Relaxed structures: In4GaAlAs5P

In In4GaAlAs5P, every Ga atom was replaced by B, Ti, Sb or Au. Each began in the structure of In4GaAlAs5P, and the atoms and the lattice relaxed within its symmetry.

In4BAlAs5P (Cm), relaxed in PBE (VASP):
{"group": "Cm", "cell": {"a": 18.258, "b": 4.11, "c": 8.228, "beta": 103.05}, "sites": [["Al", "2a", 0.4992, 0.5, 0.4997], ["As", "2a", 0.0665, 0, 0.8115], ["As", "2a", 0.068, 0, 0.2556], ["As", "2a", 0.244, 0.5, 0.6249], ["As", "2a", 0.4236, 0, 0.4635], ["As", "2a", 0.4399, 0, 0.9698], ["B", "2a", 0.0036, 0, 0.0019], ["In", "2a", 0.1596, 0.5, 0.8463], ["In", "2a", 0.1626, 0.5, 0.3134], ["In", "2a", 0.3377, 0, 0.6812], ["In", "2a", 0.3401, 0, 0.1592], ["P", "2a", 0.2552, 0.5, 0.123]]}

In4SbAlAs5P (Cm), relaxed in PBE (VASP):
{"group": "Cm", "cell": {"a": 19.364, "b": 4.293, "c": 8.664, "beta": 107.38}, "sites": [["Al", "2a", 0.0064, 0, 0.5047], ["As", "2a", 0.0742, 0, 0.2947], ["As", "2a", 0.094, 0, 0.7755], ["As", "2a", 0.2569, 0.5, 0.611], ["As", "2a", 0.4021, 0, 0.9869], ["As", "2a", 0.4315, 0, 0.4761], ["In", "2a", 0.1613, 0.5, 0.3148], ["In", "2a", 0.1764, 0.5, 0.8147], ["In", "2a", 0.3233, 0, 0.1968], ["In", "2a", 0.3413, 0, 0.6629], ["P", "2a", 0.2442, 0.5, 0.1276], ["Sb", "2a", 0.4886, 0.5, 0.9843]]}

In4AuAlAs5P (Cm), held on the lattice of In4GaAlAs5P, relaxed in PBE (VASP):
{"group": "Cm", "cell": {"a": 18.513, "b": 4.239, "c": 8.481, "beta": 103.24}, "sites": [["Al", "2a", 0.0014, 0, 0.4991], ["As", "2a", 0.0748, 0, 0.7842], ["As", "2a", 0.0762, 0, 0.2908], ["As", "2a", 0.2516, 0.5, 0.6271], ["As", "2a", 0.4245, 0, 0.9664], ["As", "2a", 0.4261, 0, 0.458], ["Au", "2a", 0.4982, 0.5, 0.0006], ["In", "2a", 0.1635, 0.5, 0.8354], ["In", "2a", 0.1645, 0.5, 0.3293], ["In", "2a", 0.3314, 0, 0.1676], ["In", "2a", 0.3394, 0, 0.6675], ["P", "2a", 0.2484, 0.5, 0.124]]}
